Computed properties of Ga4AlNAs4 (I-4m2)

Ga4AlNAs4 was derived from Ga4AlPAs4 (I-4m2; itself made from GaAs by substitution) by replacing P by N.

We optimised the atoms and lattice with plane-wave PBEsol in Quantum ESPRESSO, keeping the symmetry. We then ran the hybrid PBE0 (VASP) on the result. For comparison we relaxed it with the machine-learned potential SevenNet-l3i5 and r2SCAN+D3(BJ) (VASP).

Computing times, on virtual CPUs of a shared server
Method | k-points | One run
PBEsol (Quantum ESPRESSO) | 6×6×6 | 2.4 min on 8 CPUs
r2SCAN+D3(BJ) (VASP) | 6×6×6 | not given
PBE0 (VASP) | 3×3×3 | not given
SevenNet-l3i5 | n/a | under 1 s on 1 CPU
One run is the wall time to compute the 10-atom cell from scratch, at fixed geometry with those k-points, plus any analysis of its bands, orbitals and charges, which differs between methods.

The crystal is tetragonal (I-4m2). Its primitive cell in POSCAR format:
Ga4AlNAs4
1.0
0 -3.8598 0
-3.8598 0 0
1.9299 -1.9299 -13.4292
Al N Ga As
1 1 4 4
Direct
0 0 0
0.75 0.75 0.5
0.6091 0.3909 0.7818
0.3909 0.6091 0.2182
0.7833 0.2167 0.4333
0.2167 0.7833 0.5667
0.9454 0.5546 0.1092
0.3373 0.1627 0.3255
0.1627 0.3373 0.6745
0.5546 0.9454 0.8908

Al has 4 As at 2.42 Å.

Band gap (eV): PBEsol gives 0.17, PBE0 gives 1.59, r2SCAN+D3(BJ) gives 0.65
Formation energy (eV/atom): PBEsol gives −0.221, SevenNet-l3i5 gives −0.237
Volume per atom (Å³): PBEsol gives 20.01, SevenNet-l3i5 gives 20.80, r2SCAN+D3(BJ) gives 19.82
Bulk modulus (GPa): SevenNet-l3i5 gives 66
Harmonic-mean electron mass (m_e): r2SCAN+D3(BJ) gives 0.079
Harmonic-mean hole mass (m_e): r2SCAN+D3(BJ) gives 0.16

The PBEsol gap is so narrow that the bands may be crossed or inverted.

At 0 K, SevenNet-l3i5 finds it unstable, with imaginary vibration in a supercell of 40 atoms (down to 46i cm⁻¹).